Relaxed structures: AgGaO2

In AgGaO2, one Ag atom in 13 was replaced by In or Bi. All runs used one cell of 52 atoms, in which the atoms and the lattice relaxed.

AgGaO2 (R-3m), relaxed in HISS:
{"group": "R-3m", "cell": {"a": 2.981, "c": 18.464}, "sites": [["Ag", "3a", 0, 0, 0], ["Ga", "3b", 0, 0, 0.5], ["O", "6c", 0, 0, 0.113]]}

In substituting for Ag in AgGaO2 (R-3m), 1 in 13, relaxed in HSE06:
{"group": "R-3", "cell": {"a": 10.808, "c": 18.707}, "sites": [["Ag", "18f", 0.0275, 0.4375, 0.6672], ["Ag", "18f", 0.0515, 0.871, 0.335], ["Ga", "3b", 0, 0, 0.5], ["Ga", "18f", 0.0259, 0.4353, 0.166], ["Ga", "18f", 0.0511, 0.8714, 0.8297], ["In", "3a", 0, 0, 0], ["O", "6c", 0, 0, 0.1213], ["O", "18f", 0.0271, 0.4381, 0.7807], ["O", "18f", 0.0273, 0.4369, 0.5535], ["O", "18f", 0.0512, 0.8722, 0.4465], ["O", "18f", 0.0517, 0.8688, 0.2235]]}

In substituting for Ag in AgGaO2 (R-3m), 1 in 13, relaxed in PBEsol:
{"group": "R-3", "cell": {"a": 10.764, "c": 18.674}, "sites": [["Ag", "18f", 0.0272, 0.59, 0.6672], ["Ag", "18f", 0.0515, 0.1806, 0.335], ["Ga", "3b", 0, 0, 0.5], ["Ga", "18f", 0.0258, 0.5905, 0.166], ["Ga", "18f", 0.0511, 0.1797, 0.8296], ["In", "3a", 0, 0, 0], ["O", "6c", 0, 0, 0.1204], ["O", "18f", 0.0272, 0.5891, 0.7801], ["O", "18f", 0.0276, 0.5904, 0.5541], ["O", "18f", 0.0512, 0.179, 0.446], ["O", "18f", 0.0518, 0.1827, 0.2241]]}

In substituting for Ag in AgGaO2 (R-3m), 1 in 13, relaxed in r2SCAN:
{"group": "R-3", "cell": {"a": 10.76, "c": 18.772}, "sites": [["Ag", "18f", 0.0272, 0.4373, 0.6672], ["Ag", "18f", 0.0515, 0.8711, 0.3349], ["Ga", "3b", 0, 0, 0.5], ["Ga", "18f", 0.0259, 0.4353, 0.1661], ["Ga", "18f", 0.0511, 0.8715, 0.8299], ["In", "3a", 0, 0, 0], ["O", "6c", 0, 0, 0.1204], ["O", "18f", 0.027, 0.438, 0.7806], ["O", "18f", 0.0274, 0.437, 0.5536], ["O", "18f", 0.0512, 0.8722, 0.4464], ["O", "18f", 0.0517, 0.8691, 0.2235]]}

In substituting for Ag in AgGaO2 (R-3m), 1 in 13, relaxed in r2SCAN+D3(BJ):
{"group": "R-3", "cell": {"a": 10.713, "c": 18.729}, "sites": [["Ag", "18f", 0.0271, 0.59, 0.6672], ["Ag", "18f", 0.0515, 0.1804, 0.3349], ["Ga", "3b", 0, 0, 0.5], ["Ga", "18f", 0.0258, 0.5905, 0.1661], ["Ga", "18f", 0.0511, 0.1796, 0.8299], ["In", "3a", 0, 0, 0], ["O", "6c", 0, 0, 0.1202], ["O", "18f", 0.027, 0.5891, 0.7804], ["O", "18f", 0.0274, 0.5904, 0.5537], ["O", "18f", 0.0511, 0.179, 0.4463], ["O", "18f", 0.0518, 0.1825, 0.2236]]}

In substituting for Ag in AgGaO2 (R-3m), 1 in 13, relaxed in HISS:
{"group": "R-3", "cell": {"a": 10.749, "c": 18.608}, "sites": [["Ag", "18f", 0.0274, 0.59, 0.6672], ["Ag", "18f", 0.0515, 0.1805, 0.335], ["Ga", "3b", 0, 0, 0.5], ["Ga", "18f", 0.0259, 0.5905, 0.166], ["Ga", "18f", 0.0511, 0.1797, 0.8298], ["In", "3a", 0, 0, 0], ["O", "6c", 0, 0, 0.1218], ["O", "18f", 0.027, 0.589, 0.7807], ["O", "18f", 0.0271, 0.5903, 0.5535], ["O", "18f", 0.0511, 0.1789, 0.4466], ["O", "18f", 0.0518, 0.1831, 0.2235]]}

Bi substituting for Ag in AgGaO2 (R-3m), 1 in 13, spin-polarized, relaxed in HSE06:
{"group": "R-3", "cell": {"a": 10.816, "c": 18.757}, "sites": [["Ag", "18f", 0.0256, 0.5896, 0.6674], ["Ag", "18f", 0.0516, 0.1802, 0.3348], ["Bi", "3a", 0, 0, 0], ["Ga", "3b", 0, 0, 0.5], ["Ga", "18f", 0.0261, 0.5903, 0.1662], ["Ga", "18f", 0.0513, 0.1808, 0.8293], ["O", "6c", 0, 0, 0.1211], ["O", "18f", 0.0263, 0.5889, 0.7814], ["O", "18f", 0.0275, 0.5905, 0.5532], ["O", "18f", 0.0511, 0.1787, 0.4464], ["O", "18f", 0.0514, 0.1819, 0.2233]]}

Bi substituting for Ag in AgGaO2 (R-3m), 1 in 13, spin-polarized, relaxed in PBEsol:
{"group": "R-3", "cell": {"a": 10.772, "c": 18.735}, "sites": [["Ag", "18f", 0.0251, 0.4357, 0.6674], ["Ag", "18f", 0.0518, 0.8715, 0.3349], ["Bi", "3a", 0, 0, 0], ["Ga", "3b", 0, 0, 0.5], ["Ga", "18f", 0.026, 0.4357, 0.1662], ["Ga", "18f", 0.0513, 0.8705, 0.8289], ["O", "6c", 0, 0, 0.1213], ["O", "18f", 0.0265, 0.4374, 0.7808], ["O", "18f", 0.0279, 0.4373, 0.5539], ["O", "18f", 0.0511, 0.8723, 0.4458], ["O", "18f", 0.0515, 0.8693, 0.224]]}

Bi substituting for Ag in AgGaO2 (R-3m), 1 in 13, spin-polarized, relaxed in r2SCAN:
{"group": "R-3", "cell": {"a": 10.771, "c": 18.826}, "sites": [["Ag", "18f", 0.0237, 0.4345, 0.6674], ["Ag", "18f", 0.0516, 0.8715, 0.3348], ["Bi", "3a", 0, 0, 0], ["Ga", "3b", 0, 0, 0.5], ["Ga", "18f", 0.026, 0.4357, 0.1662], ["Ga", "18f", 0.0513, 0.8705, 0.8293], ["O", "6c", 0, 0, 0.1211], ["O", "18f", 0.0263, 0.4373, 0.7813], ["O", "18f", 0.0275, 0.437, 0.5533], ["O", "18f", 0.0511, 0.8724, 0.4463], ["O", "18f", 0.0514, 0.8694, 0.2233]]}

Bi substituting for Ag in AgGaO2 (R-3m), 1 in 13, spin-polarized, relaxed in r2SCAN+D3(BJ):
{"group": "R-3", "cell": {"a": 10.725, "c": 18.78}, "sites": [["Ag", "18f", 0.0234, 0.5891, 0.6674], ["Ag", "18f", 0.0516, 0.1801, 0.3348], ["Bi", "3a", 0, 0, 0], ["Ga", "3b", 0, 0, 0.5], ["Ga", "18f", 0.026, 0.5903, 0.1662], ["Ga", "18f", 0.0513, 0.1807, 0.8293], ["O", "6c", 0, 0, 0.121], ["O", "18f", 0.0263, 0.589, 0.7811], ["O", "18f", 0.0276, 0.5906, 0.5535], ["O", "18f", 0.0511, 0.1787, 0.4462], ["O", "18f", 0.0515, 0.182, 0.2235]]}

Bi substituting for Ag in AgGaO2 (R-3m), 1 in 13, spin-polarized, relaxed in HISS:
{"group": "R-3", "cell": {"a": 10.758, "c": 18.654}, "sites": [["Ag", "18f", 0.0253, 0.5896, 0.6674], ["Ag", "18f", 0.0515, 0.1801, 0.3348], ["Bi", "3a", 0, 0, 0], ["Ga", "3b", 0, 0, 0.5], ["Ga", "18f", 0.026, 0.5902, 0.1662], ["Ga", "18f", 0.0513, 0.1808, 0.8294], ["O", "6c", 0, 0, 0.1211], ["O", "18f", 0.0262, 0.589, 0.7814], ["O", "18f", 0.0273, 0.5905, 0.5532], ["O", "18f", 0.0511, 0.1787, 0.4464], ["O", "18f", 0.0514, 0.1819, 0.2231]]}
